Relaxed structures: Sr2Mg5Ag5

In Sr2Mg5Ag5, a fraction x of the Sr atoms was replaced by Ba. Every composition used one cell of 12 atoms with 2 of these sites, and the atoms and the lattice relaxed.

Sr2Mg5Ag5 (Pmmm), relaxed in PBEsol (VASP):
{"group": "Pmmm", "cell": {"a": 4.605, "b": 5.933, "c": 10.015}, "sites": [["Ag", "1f", 0.5, 0.5, 0], ["Ag", "2q", 0, 0, 0.3326], ["Ag", "2r", 0, 0.5, 0.1633], ["Mg", "1d", 0.5, 0, 0.5], ["Mg", "4v", 0.5, 0.2518, 0.2395], ["Sr", "1a", 0, 0, 0], ["Sr", "1g", 0, 0.5, 0.5]]}

Sr2Mg5Ag5 (Pmmm), relaxed in BEEF-vdW (VASP):
{"group": "Pmmm", "cell": {"a": 4.751, "b": 6.027, "c": 10.313}, "sites": [["Ag", "1f", 0.5, 0.5, 0], ["Ag", "2q", 0, 0, 0.3317], ["Ag", "2r", 0, 0.5, 0.169], ["Mg", "1d", 0.5, 0, 0.5], ["Mg", "4v", 0.5, 0.2513, 0.2417], ["Sr", "1a", 0, 0, 0], ["Sr", "1g", 0, 0.5, 0.5]]}

Sr2Mg5Ag5 (Pmmm), relaxed in WC (SIESTA):
{"group": "Pmmm", "cell": {"a": 4.644, "b": 5.924, "c": 10.044}, "sites": [["Ag", "1f", 0.5, 0.5, 0], ["Ag", "2q", 0, 0, 0.3327], ["Ag", "2r", 0, 0.5, 0.1645], ["Mg", "1d", 0.5, 0, 0.5], ["Mg", "4v", 0.5, 0.2514, 0.2399], ["Sr", "1a", 0, 0, 0], ["Sr", "1g", 0, 0.5, 0.5]]}

BaSrMg5Ag5 (Pmmm), relaxed in PBEsol (VASP):
{"group": "Pmmm", "cell": {"a": 4.601, "b": 5.989, "c": 10.159}, "sites": [["Ag", "1f", 0.5, 0.5, 0], ["Ag", "2q", 0, 0, 0.3376], ["Ag", "2r", 0, 0.5, 0.1676], ["Ba", "1a", 0, 0, 0], ["Mg", "1d", 0.5, 0, 0.5], ["Mg", "4v", 0.5, 0.2539, 0.2436], ["Sr", "1g", 0, 0.5, 0.5]]}

BaSrMg5Ag5 (Pmmm), relaxed in BEEF-vdW (VASP):
{"group": "Pmmm", "cell": {"a": 4.749, "b": 6.086, "c": 10.479}, "sites": [["Ag", "1f", 0.5, 0.5, 0], ["Ag", "2q", 0, 0, 0.3368], ["Ag", "2r", 0, 0.5, 0.1755], ["Ba", "1a", 0, 0, 0], ["Mg", "1d", 0.5, 0, 0.5], ["Mg", "4v", 0.5, 0.2529, 0.2457], ["Sr", "1g", 0, 0.5, 0.5]]}

BaSrMg5Ag5 (Pmmm), relaxed in WC (SIESTA):
{"group": "Pmmm", "cell": {"a": 4.64, "b": 5.982, "c": 10.194}, "sites": [["Ag", "1f", 0.5, 0.5, 0], ["Ag", "2q", 0, 0, 0.3379], ["Ag", "2r", 0, 0.5, 0.1695], ["Ba", "1a", 0, 0, 0], ["Mg", "1d", 0.5, 0, 0.5], ["Mg", "4v", 0.5, 0.2534, 0.2441], ["Sr", "1g", 0, 0.5, 0.5]]}

Ba2Mg5Ag5 (Pmmm), relaxed in PBEsol (VASP):
{"group": "Pmmm", "cell": {"a": 4.613, "b": 6.064, "c": 10.28}, "sites": [["Ag", "1f", 0.5, 0.5, 0], ["Ag", "2q", 0, 0, 0.3318], ["Ag", "2r", 0, 0.5, 0.1617], ["Ba", "1a", 0, 0, 0], ["Ba", "1g", 0, 0.5, 0.5], ["Mg", "1d", 0.5, 0, 0.5], ["Mg", "4v", 0.5, 0.2531, 0.2403]]}

Ba2Mg5Ag5 (Pmmm), relaxed in BEEF-vdW (VASP):
{"group": "Pmmm", "cell": {"a": 4.768, "b": 6.153, "c": 10.608}, "sites": [["Ag", "1f", 0.5, 0.5, 0], ["Ag", "2q", 0, 0, 0.3308], ["Ag", "2r", 0, 0.5, 0.1687], ["Ba", "1a", 0, 0, 0], ["Ba", "1g", 0, 0.5, 0.5], ["Mg", "1d", 0.5, 0, 0.5], ["Mg", "4v", 0.5, 0.2526, 0.2433]]}

Ba2Mg5Ag5 (Pmmm), relaxed in WC (SIESTA):
{"group": "Pmmm", "cell": {"a": 4.653, "b": 6.057, "c": 10.314}, "sites": [["Ag", "1f", 0.5, 0.5, 0], ["Ag", "2q", 0, 0, 0.3318], ["Ag", "2r", 0, 0.5, 0.1631], ["Ba", "1a", 0, 0, 0], ["Ba", "1g", 0, 0.5, 0.5], ["Mg", "1d", 0.5, 0, 0.5], ["Mg", "4v", 0.5, 0.2526, 0.2409]]}
